Relaxed structures: TaNbO5

Films of TaNbO5 with (100) faces were cut to different thicknesses. Each has the bulk's composition, and bare surfaces. Indices refer to the conventional cell of the ordered crystal (Pmn21). The in-plane lattice was held at the bulk's, and all atoms relaxed.

TaNbO5 (Pmn21), relaxed in PBEsol (Quantum ESPRESSO):
{"group": "Pmn2_1", "cell": {"a": 3.824, "b": 3.898, "c": 12.926}, "sites": [["Nb", "2a", 0, 0.9467, 0.145], ["O", "2a", 0, 0.0037, 0.6857], ["O", "2a", 0, 0.0044, 0.3157], ["O", "2a", 0, 0.4858, 0.8515], ["O", "2a", 0, 0.4859, 0.1499], ["O", "2a", 0, 0.9902, 0.9999], ["Ta", "2a", 0, 0.9589, 0.8523]]}

The (100) surface of TaNbO5 (Pmn21), 3.8 Å film, relaxed in PBEsol (Quantum ESPRESSO):
14
Lattice="3.8987 0 0 0 12.9258 0 0 0 14.9169" pbc="T T F"
O 1.972 4.565 6.345
O 0.078 2.532 6.408
O 1.982 8.362 6.353
O 0.12 10.381 6.39
Nb 3.763 4.569 6.834
Ta 3.834 8.369 6.815
O 0.066 6.462 6.952
O 3.832 12.924 7.965
Ta 0.065 1.906 8.102
Nb 0.135 11.032 8.083
O 3.779 3.919 8.527
O 3.821 8.995 8.509
O 1.916 1.899 8.564
O 1.926 11.028 8.572

The (100) surface of TaNbO5 (Pmn21), 5.8 Å film, relaxed in PBEsol (Quantum ESPRESSO):
21
Lattice="3.8987 0 0 0 12.9258 0 0 0 16.8337" pbc="T T F"
O 0.027 6.448 5.844
O 1.891 4.596 6.146
O 1.933 8.301 6.262
Nb 3.647 4.67 6.561
Ta 3.768 8.195 6.603
O 0.046 2.787 6.699
O 0.059 10.111 6.805
O 0.059 0.073 8.417
Ta 0.132 1.929 8.417
O 2.02 2.053 8.417
O 3.646 5.025 8.417
O 3.779 7.734 8.417
Nb 0.216 11.098 8.417
O 2.042 11.132 8.417
O 0.059 10.111 10.029
O 0.046 2.787 10.134
Ta 3.768 8.195 10.231
Nb 3.647 4.67 10.272
O 1.933 8.301 10.571
O 1.891 4.596 10.688
O 0.027 6.448 10.99

The (100) surface of TaNbO5 (Pmn21), 7.7 Å film, relaxed in PBEsol (Quantum ESPRESSO):
28
Lattice="3.8987 0 0 0 12.9258 0 0 0 18.7506" pbc="T T F"
O 1.989 4.566 6.22
O 1.995 8.37 6.271
O 0.105 2.613 6.451
O 0.113 10.323 6.481
O 0.1 6.457 6.559
Nb 3.757 4.557 6.687
Ta 3.826 8.361 6.706
O 0.075 0.012 8.02
Ta 0.156 1.902 8.182
Nb 0.215 11.065 8.186
O 2.026 1.953 8.366
O 2.034 10.974 8.4
O 3.834 4.163 8.5
O 3.861 8.7 8.508
O 0.038 2.237 10.242
O 0.065 10.626 10.251
O 1.865 4.511 10.351
O 1.873 8.416 10.384
Nb 3.684 4.602 10.565
Ta 3.743 8.365 10.568
O 3.824 6.475 10.731
Ta 0.072 1.898 12.045
Nb 0.141 11.02 12.064
O 3.799 12.92 12.192
O 3.785 3.86 12.269
O 3.794 9.076 12.3
O 1.904 1.907 12.48
O 1.909 11.029 12.531

The (100) surface of TaNbO5 (Pmn21), 9.6 Å film, relaxed in PBEsol (Quantum ESPRESSO):
35
Lattice="3.8987 0 0 0 12.9258 0 0 0 20.6675" pbc="T T F"
O 1.986 4.508 6.031
O 1.981 8.42 6.083
O 0.068 6.456 6.392
Nb 3.753 4.515 6.531
Ta 3.822 8.385 6.544
O 0.073 2.569 6.567
O 0.066 10.366 6.594
O 0.046 0.021 8.32
Nb 0.161 11.054 8.349
Ta 0.108 1.924 8.364
O 3.788 4.302 8.379
O 3.827 8.551 8.375
O 1.989 2.008 8.46
O 1.983 10.923 8.486
O 3.894 2.496 10.334
O 1.796 4.55 10.334
Nb 3.583 4.606 10.334
O 3.797 6.462 10.334
O 1.821 8.372 10.334
Ta 3.647 8.37 10.334
O 3.886 10.412 10.334
O 1.989 2.008 12.208
O 1.983 10.923 12.182
O 0.046 0.021 12.347
Ta 0.108 1.924 12.303
O 3.788 4.302 12.289
O 3.827 8.551 12.293
Nb 0.161 11.054 12.318
O 0.073 2.569 14.101
Nb 3.753 4.515 14.137
Ta 3.822 8.385 14.123
O 0.066 10.366 14.073
O 0.068 6.456 14.275
O 1.986 4.508 14.637
O 1.981 8.42 14.584
